Relaxed structures: LaFeCo2

In LaFeCo2, every Fe atom was replaced by Mn, Rh or Ir. Each began in the structure of LaFeCo2, and the atoms and the lattice relaxed within its symmetry.

LaFeCo2 (R-3m), spin-polarized, relaxed in PBEsol (our DFT code):
{"group": "R-3m", "cell": {"a": 4.002, "c": 14.64}, "sites": [["Co", "6c", 0, 0, 0.1872], ["Fe", "3b", 0, 0, 0.5], ["La", "3a", 0, 0, 0]]}

LaFeCo2 (R-3m), spin-polarized, relaxed in optPBE-vdW (VASP):
{"group": "R-3m", "cell": {"a": 4.071, "c": 14.937}, "sites": [["Co", "6c", 0, 0, 0.1896], ["Fe", "3b", 0, 0, 0.5], ["La", "3a", 0, 0, 0]]}

LaFeCo2 (R-3m), spin-polarized, relaxed in HSE06 (our DFT code):
{"group": "R-3m", "cell": {"a": 4.29, "c": 15.137}, "sites": [["Co", "6c", 0, 0, 0.188], ["Fe", "3b", 0, 0, 0.5], ["La", "3a", 0, 0, 0]]}

LaFeCo2 (R-3m), spin-polarized, relaxed in vdW-DF-cx (SIESTA):
{"group": "R-3m", "cell": {"a": 3.989, "c": 14.617}, "sites": [["Co", "6c", 0, 0, 0.1909], ["Fe", "3b", 0, 0, 0.5], ["La", "3a", 0, 0, 0]]}

LaMnCo2 (R-3m), spin-polarized, relaxed in PBEsol (our DFT code):
{"group": "R-3m", "cell": {"a": 4.003, "c": 14.712}, "sites": [["Co", "6c", 0, 0, 0.1919], ["La", "3a", 0, 0, 0], ["Mn", "3b", 0, 0, 0.5]]}

LaMnCo2 (R-3m), spin-polarized, relaxed in optPBE-vdW (VASP):
{"group": "R-3m", "cell": {"a": 4.065, "c": 14.98}, "sites": [["Co", "6c", 0, 0, 0.1931], ["La", "3a", 0, 0, 0], ["Mn", "3b", 0, 0, 0.5]]}

LaMnCo2 (R-3m), spin-polarized, relaxed in HSE06 (our DFT code) (doubtful: it relaxed to a cell whose proportions differ from the given one's by over 8%):
{"group": "R-3m", "cell": {"a": 4.537, "c": 14.332}, "sites": [["Co", "6c", 0, 0, 0.1998], ["La", "3a", 0, 0, 0], ["Mn", "3b", 0, 0, 0.5]]}

LaRhCo2 (R-3m), spin-polarized, relaxed in PBEsol (our DFT code):
{"group": "R-3m", "cell": {"a": 4.171, "c": 14.311}, "sites": [["Co", "6c", 0, 0, 0.1838], ["La", "3a", 0, 0, 0], ["Rh", "3b", 0, 0, 0.5]]}

LaRhCo2 (R-3m), spin-polarized, relaxed in optPBE-vdW (VASP):
{"group": "R-3m", "cell": {"a": 4.238, "c": 14.56}, "sites": [["Co", "6c", 0, 0, 0.1855], ["La", "3a", 0, 0, 0], ["Rh", "3b", 0, 0, 0.5]]}

LaRhCo2 (R-3m), spin-polarized, relaxed in HSE06 (our DFT code):
{"group": "R-3m", "cell": {"a": 4.264, "c": 15.226}, "sites": [["Co", "6c", 0, 0, 0.1922], ["La", "3a", 0, 0, 0], ["Rh", "3b", 0, 0, 0.5]]}

LaIrCo2 (started in C2/m), spin-polarized, relaxed in PBEsol (our DFT code) (doubtful: it relaxed to a cell whose proportions differ from the given one's by over 8%):
{"group": "R-3m", "cell": {"a": 4.17, "c": 14.417}, "sites": [["Co", "6c", 0, 0, 0.185], ["Ir", "3b", 0, 0, 0.5], ["La", "3a", 0, 0, 0]]}

LaIrCo2 (started in C2/m), spin-polarized, relaxed in optPBE-vdW (VASP):
{"group": "R-3m", "cell": {"a": 4.233, "c": 14.64}, "sites": [["Co", "6c", 0, 0, 0.1864], ["Ir", "3b", 0, 0, 0.5], ["La", "3a", 0, 0, 0]]}

LaIrCo2 (started in C2/m), spin-polarized, relaxed in HSE06 (our DFT code):
{"group": "R-3m", "cell": {"a": 4.262, "c": 15.117}, "sites": [["Co", "6c", 0, 0, 0.1926], ["Ir", "3b", 0, 0, 0.5], ["La", "3a", 0, 0, 0]]}

LaIrCo2 (C2/m), spin-polarized, relaxed in vdW-DF-cx (SIESTA):
{"group": "C2/m", "cell": {"a": 7.22, "b": 4.167, "c": 5.321, "beta": 116.88}, "sites": [["Co", "4i", 0.188, 0, 0.5642], ["Ir", "2d", 0, 0.5, 0.5], ["La", "2a", 0, 0, 0]]}

LaIrCo2 (R-3m), held on the lattice of LaFeCo2, spin-polarized, relaxed in r2SCAN (our DFT code):
{"group": "R-3m", "cell": {"a": 4.087, "c": 15.272}, "sites": [["Co", "6c", 0, 0, 0.1903], ["Ir", "3b", 0, 0, 0.5], ["La", "3a", 0, 0, 0]]}

LaIrCo2 (started in R-3m), held on the lattice of LaFeCo2, spin-polarized, relaxed in PBEsol (our DFT code):
{"group": "C2/m", "cell": {"a": 6.932, "b": 4.002, "c": 5.399, "beta": 115.35}, "sites": [["Co", "4i", 0.1933, 0, 0.5799], ["Ir", "2d", 0, 0.5, 0.5], ["La", "2a", 0, 0, 0]]}

LaIrCo2 (R-3m), held on the lattice of LaFeCo2, spin-polarized, relaxed in optPBE-vdW (VASP):
{"group": "R-3m", "cell": {"a": 4.071, "c": 14.937}, "sites": [["Co", "6c", 0, 0, 0.1938], ["Ir", "3b", 0, 0, 0.5], ["La", "3a", 0, 0, 0]]}

LaIrCo2 (R-3m), held on the lattice of LaFeCo2, spin-polarized, relaxed in HSE06 (our DFT code) (doubtful):
{"group": "R-3m", "cell": {"a": 4.288, "c": 15.167}, "sites": [["Co", "6c", 0, 0, 0.192], ["Ir", "3b", 0, 0, 0.5], ["La", "3a", 0, 0, 0]]}
